Relaxed structures: MoSi3C4

One point defect at a time was put into MoSi3C4: Si vacancy (site 2 of 2); Mo vacancy. The perfect cell has 32 atoms. Its lattice was held, and the atoms relaxed.

MoSi3C4 (Pmm2), relaxed in r2SCAN+SOC:
{"group": "Pmm2", "cell": {"a": 3.048, "b": 6.365, "c": 4.537}, "sites": [["C", "1a", 0, 0, 0.9556], ["C", "1b", 0, 0.5, 0.0042], ["C", "2h", 0.5, 0.2724, 0.5083], ["Mo", "1c", 0.5, 0, 0.2801], ["Si", "1d", 0.5, 0.5, 0.2465], ["Si", "2g", 0, 0.2574, 0.7485]]}

A neutral Si vacancy (site 2 of 2) in MoSi3C4 (Pmm2), 32-atom cell, relaxed in r2SCAN:
{"group": "Fmm2", "cell": {"a": 12.192, "b": 12.73, "c": 9.072}, "sites": [["C", "8c", 0, 0.1187, 0.1242], ["C", "8c", 0, 0.1336, 0.6062], ["C", "8d", 0.1248, 0, 0.371], ["C", "8d", 0.133, 0, 0.8845], ["C", "16e", 0.1291, 0.2469, 0.8907], ["C", "16e", 0.2492, 0.1168, 0.6234], ["Mo", "8b", 0.25, 0.25, 0.2396], ["Mo", "8c", 0, 0.2431, 0.7462], ["Si", "4a", 0, 0, 0.2497], ["Si", "8d", 0.2456, 0, 0.754], ["Si", "16e", 0.1229, 0.1171, 0.9994], ["Si", "16e", 0.1266, 0.1204, 0.4981]]}

A neutral Si vacancy (site 2 of 2) in MoSi3C4 (Pmm2), 32-atom cell, relaxed in PBEsol:
{"group": "Fmm2", "cell": {"a": 12.181, "b": 12.683, "c": 9.067}, "sites": [["C", "8c", 0, 0.1194, 0.125], ["C", "8c", 0, 0.1326, 0.6077], ["C", "8d", 0.1252, 0, 0.3711], ["C", "8d", 0.1317, 0, 0.8836], ["C", "16e", 0.1288, 0.2475, 0.8902], ["C", "16e", 0.2497, 0.1172, 0.6233], ["Mo", "8b", 0.25, 0.25, 0.2402], ["Mo", "8c", 0, 0.2435, 0.7463], ["Si", "4a", 0, 0, 0.2501], ["Si", "8d", 0.2457, 0, 0.7535], ["Si", "16e", 0.1226, 0.118, 0.9992], ["Si", "16e", 0.1267, 0.1203, 0.4981]]}

A neutral Si vacancy (site 2 of 2) in MoSi3C4 (Pmm2), 32-atom cell, relaxed in r2SCAN+SOC:
{"group": "Fmm2", "cell": {"a": 12.192, "b": 12.73, "c": 9.073}, "sites": [["C", "8c", 0, 0.1187, 0.1242], ["C", "8c", 0, 0.1336, 0.6062], ["C", "8d", 0.1248, 0, 0.371], ["C", "8d", 0.133, 0, 0.8845], ["C", "16e", 0.1291, 0.2469, 0.8907], ["C", "16e", 0.2492, 0.1168, 0.6234], ["Mo", "8b", 0.25, 0.25, 0.2396], ["Mo", "8c", 0, 0.243, 0.7462], ["Si", "4a", 0, 0, 0.2498], ["Si", "8d", 0.2456, 0, 0.754], ["Si", "16e", 0.1229, 0.1172, 0.9994], ["Si", "16e", 0.1266, 0.1204, 0.4981]]}

A neutral Mo vacancy in MoSi3C4 (Pmm2), 32-atom cell, relaxed in r2SCAN:
{"group": "Fmm2", "cell": {"a": 12.192, "b": 12.73, "c": 9.072}, "sites": [["C", "8c", 0, 0.1302, 0.8689], ["C", "8c", 0, 0.1388, 0.3681], ["C", "8d", 0.1231, 0, 0.1424], ["C", "8d", 0.141, 0, 0.6484], ["C", "16e", 0.1257, 0.2495, 0.1213], ["C", "16e", 0.2499, 0.1337, 0.3723], ["Mo", "4a", 0, 0, 0.9937], ["Mo", "8d", 0.2441, 0, 0.4944], ["Si", "8b", 0.25, 0.25, 0.0013], ["Si", "8c", 0, 0.2456, 0.4986], ["Si", "16e", 0.1207, 0.13, 0.2542], ["Si", "16e", 0.1258, 0.1301, 0.7464]]}

A neutral Mo vacancy in MoSi3C4 (Pmm2), 32-atom cell, relaxed in PBEsol:
{"group": "Fmm2", "cell": {"a": 12.181, "b": 12.683, "c": 9.067}, "sites": [["C", "8c", 0, 0.1301, 0.869], ["C", "8c", 0, 0.138, 0.3691], ["C", "8d", 0.1229, 0, 0.1421], ["C", "8d", 0.1413, 0, 0.6468], ["C", "16e", 0.1257, 0.2491, 0.1218], ["C", "16e", 0.2499, 0.1333, 0.8725], ["Mo", "4a", 0, 0, 0.9932], ["Mo", "8d", 0.2464, 0, 0.4941], ["Si", "8b", 0.25, 0.25, 0.0017], ["Si", "8c", 0, 0.2462, 0.4993], ["Si", "16e", 0.121, 0.1296, 0.254], ["Si", "16e", 0.1257, 0.1299, 0.7459]]}

A neutral Mo vacancy in MoSi3C4 (Pmm2), 32-atom cell, relaxed in r2SCAN+SOC:
{"group": "Fmm2", "cell": {"a": 12.192, "b": 12.73, "c": 9.073}, "sites": [["C", "8c", 0, 0.1302, 0.869], ["C", "8c", 0, 0.1388, 0.368], ["C", "8d", 0.1232, 0, 0.1423], ["C", "8d", 0.1409, 0, 0.6485], ["C", "16e", 0.1257, 0.2495, 0.1213], ["C", "16e", 0.2499, 0.1337, 0.3723], ["Mo", "4a", 0, 0, 0.9939], ["Mo", "8d", 0.244, 0, 0.4944], ["Si", "8b", 0.25, 0.25, 0.0012], ["Si", "8c", 0, 0.2457, 0.4986], ["Si", "16e", 0.1207, 0.13, 0.2541], ["Si", "16e", 0.1258, 0.1301, 0.7464]]}
